Crystal record: Sc4Al3GaO12 (R3)

This crystal was derived from InGaO3 (R32; itself made from In2O3 by substitution) by replacing In by Sc, then replacing 75% of the Ga by Al in an ordered pattern. Its cell repeats the parent's along one axis only, so it is a superlattice, whose gap and energy can be far from those of a well-mixed alloy.

Structure relaxed by PBEsol in the program VASP. Also run on that structure: the hybrid r2SCAN0 (VASP) and rSCAN (VASP). Relaxed separately: the machine-learned potential SevenNet-l3i5.

Computing times, on virtual CPUs of a shared server
Method | k-points | One run
PBEsol (VASP) | 4×4×4 | 4.4 min on 1 CPU
rSCAN (VASP) | 4×4×4 | 7.3 min on 2 CPUs
r2SCAN0 (VASP) | 2×2×2 | 22 min on 2 CPUs
SevenNet-l3i5 | n/a | 2.1 s on 1 CPU
One run is the wall time to compute the 20-atom cell from scratch, at fixed geometry with those k-points, plus any analysis of its bands, orbitals and charges, which differs between methods.

Band gap (eV): PBEsol gives 4.31, r2SCAN0 gives 7.50, rSCAN gives 4.95
Formation energy (eV/atom): PBEsol gives −3.174, SevenNet-l3i5 gives −3.049
Volume per atom (Å³): PBEsol gives 10.21, SevenNet-l3i5 gives 10.50
Bulk modulus (GPa): SevenNet-l3i5 gives 193

In PBEsol the gap is direct in this ordered cell; the valence edge is mainly O p; the conduction edge is mainly Sc d.

At 0 K, SevenNet-l3i5 finds no imaginary vibration in a supercell of 80 atoms.

Trigonal, R3 (No. 146, hexagonal axes), with a = 5.088 Å, c = 27.321 Å
O 9b (0.3384, 0.0060, 0.0839), 9b (0.0125, 0.3274, 0.2492), 9b (0.0512, 0.6639, 0.1667), 9b (0.2829, 0.2868, 0.0017)
Ga 3a (0, 0, 0.9462)
Al 3a (0, 0, 0.4483), 3a (0, 0, 0.5501), 3a (0, 0, 0.0515)
Sc 3a (0, 0, 0.8026), 3a (0, 0, 0.3033), 3a (0, 0, 0.6975), 3a (0, 0, 0.1959)

Sc has 6 O at 2.01 to 2.21 Å; Al has 6 O at 1.90 to 2.01 Å; Ga has 6 O at 1.96 to 2.10 Å.